Cubic Li2CuSb from first principles

The starting structure is that of Li2AuBi (Fm-3m), with Bi replaced by Sb and Au replaced by Cu.

Method
The geometry is from PBEsol (VASP, 520 eV cutoff) under symmetry constraints. Values from the machine-learned potential PET-MAD-S 1.6 and PBE (GPAW) follow a separate relaxation.

Computing times, on virtual CPUs of a shared server
Method | k-points | One run
PBEsol (VASP) | 10×10×10 | not given
PBE (GPAW) | 10×10×10 | 26 s on 2 CPUs
r2SCAN (GPAW) | 10×10×10 | 67 s on 2 CPUs
PET-MAD-S 1.6 | n/a | under 1 s on 1 CPU
One run is the wall time to compute the 4-atom cell from scratch, at fixed geometry with those k-points, plus any analysis of its bands, orbitals and charges, which differs between methods.

A machine-learned potential finds that this structure, once disturbed, distorts and gains at least 47 meV per atom. The density of states is a broadened average over interpolated bands, and can be 20% or more from the value at the Fermi level itself. The Fermi velocity is from interpolated bands, which at times puts it 10 to 20% too low.

Properties
Property | Method and value
Formation energy (eV/atom) | PBEsol gives −0.280, PET-MAD-S 1.6 gives −0.288, PBE gives −0.295
Volume per atom (Å³) | PBEsol gives 15.26, PET-MAD-S 1.6 gives 15.73, PBE gives 16.10
Density of states at E_F (states/eV per atom) | PBEsol gives 0.32, PBE gives 0.33
Highest phonon at Γ (cm⁻¹) | PET-MAD-S 1.6 gives 353
Mean Fermi velocity (10⁵ m/s) | PBEsol gives 6.5, PBE gives 6.2

It has no band gap in PBEsol, and the states at the Fermi level are mainly Sb p and Cu d.

Stability
At 0 K, PBEsol finds it unstable against strain.

Structure
{"space_group": "Fm-3m (No. 225)", "abc_angstrom": [6.25, 6.25, 6.25], "angles": [90, 90, 90], "sites": [["Li", "8c", 0.25, 0.25, 0.25], ["Cu", "4b", 0, 0, 0.5], ["Sb", "4a", 0, 0, 0]]}